Relaxed structures: K2HfTeO6

In K2HfTeO6, one Hf atom in 4 was replaced by Nb or Ta. All runs used one cell of 40 atoms, in which the atoms and the lattice relaxed.

K2HfTeO6 (Fm-3m), relaxed in PBEsol:
{"group": "Fm-3m", "cell": {"a": 8.008}, "sites": [["Hf", "4a", 0, 0, 0], ["K", "8c", 0.25, 0.25, 0.25], ["O", "24e", 0, 0, 0.2585], ["Te", "4b", 0, 0, 0.5]]}

Nb substituting for Hf in K2HfTeO6 (Fm-3m), 1 in 4, relaxed in r2SCAN:
{"group": "Pm-3m", "cell": {"a": 8.028}, "sites": [["Hf", "3c", 0, 0.5, 0.5], ["K", "8g", 0.2504, 0.2504, 0.2504], ["Nb", "1a", 0, 0, 0], ["O", "6e", 0, 0, 0.2493], ["O", "6f", 0.2597, 0.5, 0.5], ["O", "12h", 0, 0.2423, 0.5], ["Te", "1b", 0.5, 0.5, 0.5], ["Te", "3d", 0, 0, 0.5]]}

Nb substituting for Hf in K2HfTeO6 (Fm-3m), 1 in 4, relaxed in PBEsol:
{"group": "Pm-3m", "cell": {"a": 8.027}, "sites": [["Hf", "3c", 0, 0.5, 0.5], ["K", "8g", 0.2504, 0.2504, 0.2504], ["Nb", "1a", 0, 0, 0], ["O", "6e", 0, 0, 0.2483], ["O", "6f", 0.2587, 0.5, 0.5], ["O", "12h", 0, 0.2432, 0.5], ["Te", "1b", 0.5, 0.5, 0.5], ["Te", "3d", 0, 0, 0.5]]}

Ta substituting for Hf in K2HfTeO6 (Fm-3m), 1 in 4, relaxed in r2SCAN:
{"group": "Pm-3m", "cell": {"a": 8.026}, "sites": [["Hf", "3c", 0, 0.5, 0.5], ["K", "8g", 0.2505, 0.2505, 0.2505], ["O", "6e", 0, 0, 0.2488], ["O", "6f", 0.2597, 0.5, 0.5], ["O", "12h", 0, 0.2423, 0.5], ["Ta", "1a", 0, 0, 0], ["Te", "1b", 0.5, 0.5, 0.5], ["Te", "3d", 0, 0, 0.5]]}

Ta substituting for Hf in K2HfTeO6 (Fm-3m), 1 in 4, relaxed in PBEsol:
{"group": "Pm-3m", "cell": {"a": 8.027}, "sites": [["Hf", "3c", 0, 0.5, 0.5], ["K", "8g", 0.2506, 0.2506, 0.2506], ["O", "6e", 0, 0, 0.2481], ["O", "6f", 0.2587, 0.5, 0.5], ["O", "12h", 0, 0.2433, 0.5], ["Ta", "1a", 0, 0, 0], ["Te", "1b", 0.5, 0.5, 0.5], ["Te", "3d", 0, 0, 0.5]]}
